Relaxed structures: SnNb2O6

The amount of Zr in SnNb2O6 was varied, by putting it in place of one Nb atom in cells of 36 and 18 atoms. In each cell the atoms and the lattice relaxed.

SnNb2O6 (C2/c), relaxed in HISS:
{"group": "C2/c", "cell": {"a": 17.073, "b": 4.853, "c": 5.551, "beta": 91.36}, "sites": [["Nb", "8f", 0.1699, 0.2419, 0.6727], ["O", "8f", 0.0735, 0.0804, 0.5954], ["O", "8f", 0.1439, 0.4619, 0.9235], ["O", "8f", 0.2192, 0.059, 0.3529], ["Sn", "4e", 0, 0.2269, 0.25]]}

Zr substituting for Nb in SnNb2O6 (C2/c), 12.5% Zr, relaxed in r2SCAN:
36
Lattice="-0.1325 4.9131 5.6072 -0.1404 -4.9145 5.6081 8.5682 -2.45 -0.0824" pbc="T T T"
O 1.228 -0.34 0.495
Nb 2.855 -1.245 0.913
Sn 8.513 -1.423 1.344
O 3.758 0.297 1.898
O 7.252 -2.856 2.269
O 2.419 -2.232 2.41
O 6.063 -0.205 3.181
O 1.016 0.398 3.221
O 4.74 -2.767 3.608
Zr 2.841 1.176 3.699
Nb 2.815 -3.715 3.765
Sn 8.424 -3.486 4.108
Nb 5.506 -1.266 4.559
O 3.675 -5.193 4.729
O 3.691 -0.379 4.776
O 7.186 -2.074 5.086
O 2.318 -2.667 5.181
O 2.306 2.336 5.233
O 6.011 -4.719 5.974
O 1.116 -0.346 6.036
O 5.994 0.194 5.982
O 4.666 -2.174 6.427
O 4.689 2.75 6.41
Nb 2.754 -1.175 6.532
Sn 8.353 -1.37 6.906
Nb 5.458 -3.665 7.36
Nb 5.439 1.255 7.356
O 3.589 0.308 7.538
O 7.15 -2.873 7.859
O 2.203 -2.211 7.922
O 5.934 -0.195 8.777
O 1.046 0.388 8.905
O 4.636 -2.727 9.207
Sn 8.317 -3.528 9.712
Nb 5.406 -1.251 10.168
O 7.084 -2.045 10.68

Zr substituting for Nb in SnNb2O6 (C2/c), 12.5% Zr, relaxed in PBEsol:
36
Lattice="-0.1375 4.891 5.5902 -0.1478 -4.8932 5.5918 8.5348 -2.4371 -0.0923" pbc="T T T"
O 1.221 -0.322 0.48
Nb 2.845 -1.225 0.896
Sn 8.473 -1.376 1.328
O 3.746 0.283 1.891
O 7.214 -2.83 2.264
O 2.388 -2.247 2.369
O 6.052 -0.182 3.186
O 1.011 0.391 3.203
O 4.705 -2.746 3.58
Nb 2.804 -3.698 3.736
Zr 2.824 1.168 3.682
Sn 8.392 -3.489 4.087
Nb 5.485 -1.262 4.555
O 3.662 -5.158 4.72
O 3.679 -0.365 4.765
O 2.285 -2.631 5.136
O 7.149 -2.076 5.075
O 2.258 2.361 5.17
O 5.992 -4.724 5.975
O 1.112 -0.331 6
O 5.982 0.168 5.979
O 4.629 -2.173 6.392
O 4.645 2.725 6.37
Nb 2.739 -1.174 6.501
Sn 8.327 -1.339 6.896
Nb 5.411 1.25 7.341
Nb 5.434 -3.647 7.352
O 3.576 0.293 7.523
O 7.113 -2.855 7.838
O 2.157 -2.232 7.868
O 5.919 -0.171 8.766
O 1.033 0.375 8.859
O 4.595 -2.706 9.159
Sn -0.245 -1.107 9.785
Nb 5.374 -1.246 10.145
O 7.038 -2.046 10.651

Zr substituting for Nb in SnNb2O6 (C2/c), 12.5% Zr, relaxed in r2SCAN+D3(BJ):
36
Lattice="-0.1132 4.9028 5.5755 -0.1214 -4.9006 5.5732 8.5275 -2.4437 -0.0544" pbc="T T T"
O 1.218 -0.335 0.486
Nb 2.84 -1.236 0.926
Sn 8.479 -1.398 1.362
O 3.746 0.305 1.896
O 7.227 -2.845 2.278
O 2.403 -2.209 2.434
O 6.06 -0.217 3.153
O 1.017 0.396 3.2
O 4.729 -2.771 3.605
Zr 2.831 1.169 3.699
Nb 2.808 -3.705 3.76
Sn 8.402 -3.494 4.113
Nb 5.504 -1.266 4.543
O 3.669 -5.19 4.709
O 3.69 -0.386 4.756
O 7.173 -2.071 5.083
O 2.311 -2.672 5.187
O 2.297 2.317 5.238
O 6.012 -4.692 5.929
O 5.997 0.207 5.938
O 1.128 -0.34 5.997
O 4.665 -2.154 6.408
O 4.686 2.757 6.39
Nb 2.759 -1.168 6.514
Sn 8.343 -1.348 6.895
Nb 5.465 -3.651 7.328
Nb 5.446 1.257 7.324
O 3.594 0.321 7.504
O 7.151 -2.862 7.836
O 2.203 -2.189 7.913
O 5.944 -0.204 8.717
O 1.063 0.391 8.849
O 4.645 -2.73 9.17
Sn 8.315 -3.532 9.686
Nb 5.419 -1.25 10.119
O 7.09 -2.04 10.64

Zr substituting for Nb in SnNb2O6 (C2/c), 12.5% Zr, relaxed in HSE06:
36
Lattice="-0.1513 4.8997 5.6198 -0.1605 -4.8873 5.6087 8.5665 -2.4388 -0.1152" pbc="T T T"
O 1.249 -0.336 0.513
Nb 2.859 -1.247 0.881
Sn 8.498 -1.454 1.295
O 3.757 0.287 1.9
O 7.243 -2.851 2.247
O 2.429 -2.242 2.361
O 6.038 -0.178 3.207
O 0.991 0.414 3.219
O 4.731 -2.732 3.585
Nb 2.801 -3.691 3.743
Zr 2.833 1.186 3.671
Sn 8.398 -3.447 4.091
Nb 5.474 -1.255 4.552
O 3.671 -5.148 4.73
O 3.676 -0.35 4.776
O 2.312 -2.626 5.134
O 7.153 -2.052 5.059
O 2.303 2.355 5.197
O 5.987 -4.714 5.998
O 1.115 -0.326 6.046
O 5.962 0.183 6.012
O 4.642 -2.174 6.402
O 4.672 2.726 6.4
Nb 2.732 -1.161 6.508
Sn 8.313 -1.336 6.878
Nb 5.422 -3.648 7.351
Nb 5.4 1.246 7.358
O 3.577 0.299 7.548
O 7.105 -2.853 7.833
O 2.176 -2.208 7.873
O 5.906 -0.166 8.812
O 1.034 0.397 8.934
O 4.596 -2.681 9.19
Sn 8.265 -3.517 9.666
Nb 5.363 -1.23 10.171
O 7.035 -2.025 10.67

Zr substituting for Nb in SnNb2O6 (C2/c), 25% Zr, spin-polarized, relaxed in r2SCAN:
18
Lattice="0.022 4.957 0.004 -0.1338 0.0037 5.632 8.5584 2.5172 -0.0784" pbc="T T T"
O 1.303 4.687 0.438
O 6.189 5.175 0.383
O 4.828 2.778 0.83
Nb 2.889 3.692 0.896
Sn 8.464 3.421 1.327
Nb 5.557 6.191 1.746
O 3.774 5.304 1.932
O 7.27 7.027 2.281
O 2.379 2.826 2.419
O 0.999 0.484 3.195
O 6.102 4.758 3.188
O 4.785 2.213 3.641
Zr 2.822 1.221 3.734
Sn 8.45 6.416 4.103
Nb 5.516 3.717 4.567
O 3.744 4.624 4.803
O 7.228 2.942 5.158
O 2.278 2.345 5.3

Zr substituting for Nb in SnNb2O6 (C2/c), 25% Zr, spin-polarized, relaxed in PBEsol:
18
Lattice="0.0273 4.9319 0.0042 -0.1337 0.0037 5.6153 8.5213 2.5137 -0.0789" pbc="T T T"
O 1.296 4.68 0.417
O 6.187 5.12 0.4
O 4.798 2.755 0.816
Nb 2.875 3.691 0.895
Sn 8.416 3.47 1.323
Nb 5.549 6.166 1.751
O 3.767 5.264 1.929
O 7.249 6.998 2.284
O 2.349 2.798 2.401
O 0.999 0.479 3.185
O 6.097 4.755 3.195
O 4.755 2.209 3.61
Zr 2.813 1.218 3.725
Sn 8.44 6.383 4.096
Nb 5.494 3.697 4.56
O 3.738 4.615 4.799
O 7.182 2.9 5.142
O 2.252 2.36 5.259

Zr substituting for Nb in SnNb2O6 (C2/c), 25% Zr, spin-polarized, relaxed in r2SCAN+D3(BJ):
18
Lattice="0.0226 4.9477 0.0083 -0.1045 0.0085 5.5919 8.5071 2.5136 -0.0323" pbc="T T T"
O 1.299 4.684 0.43
O 6.167 5.181 0.377
O 4.804 2.788 0.855
Nb 2.873 3.689 0.928
Sn 8.422 3.44 1.357
Nb 5.543 6.181 1.757
O 3.758 5.306 1.942
O 7.247 7.013 2.303
O 2.361 2.848 2.465
O 1 0.494 3.173
O 6.101 4.732 3.161
O 4.775 2.197 3.645
Zr 2.811 1.219 3.745
Sn 8.427 6.392 4.12
Nb 5.513 3.705 4.554
O 3.746 4.608 4.789
O 7.215 2.939 5.157
O 2.275 2.326 5.322

Zr substituting for Nb in SnNb2O6 (C2/c), 25% Zr, spin-polarized, relaxed in HSE06:
18
Lattice="0.0225 4.9398 0.0011 -0.1667 0.0005 5.6479 8.5637 2.5093 -0.13" pbc="T T T"
O 1.312 4.673 0.449
O 6.178 5.137 0.399
O 4.823 2.748 0.792
Nb 2.891 3.67 0.85
Sn 8.46 3.376 1.286
Nb 5.539 6.165 1.729
O 3.773 5.273 1.921
O 7.25 7.002 2.24
O 2.38 2.787 2.347
O 0.987 0.48 3.199
O 6.072 4.764 3.212
O 4.766 2.229 3.616
Zr 2.815 1.221 3.699
Sn 8.429 6.393 4.062
Nb 5.487 3.712 4.562
O 3.723 4.623 4.8
O 7.196 2.939 5.135
O 2.258 2.363 5.243

Zr substituting for Nb in SnNb2O6 (C2/c), 25% Zr, spin-polarized, relaxed in HISS:
18
Lattice="0.0193 4.9194 0.0052 -0.1488 0.0051 5.6007 8.5268 2.4935 -0.1009" pbc="T T T"
O 1.304 4.651 0.445
O 6.147 5.12 0.405
O 4.806 2.745 0.8
Nb 2.883 3.654 0.86
Sn 8.442 3.355 1.293
Nb 5.525 6.137 1.745
O 3.754 5.261 1.918
O 7.224 6.982 2.235
O 2.374 2.797 2.366
O 0.984 0.476 3.166
O 6.05 4.739 3.193
O 4.762 2.21 3.603
Zr 2.802 1.217 3.684
Sn 8.403 6.362 4.054
Nb 5.483 3.691 4.552
O 3.715 4.592 4.775
O 7.189 2.928 5.111
O 2.255 2.338 5.242
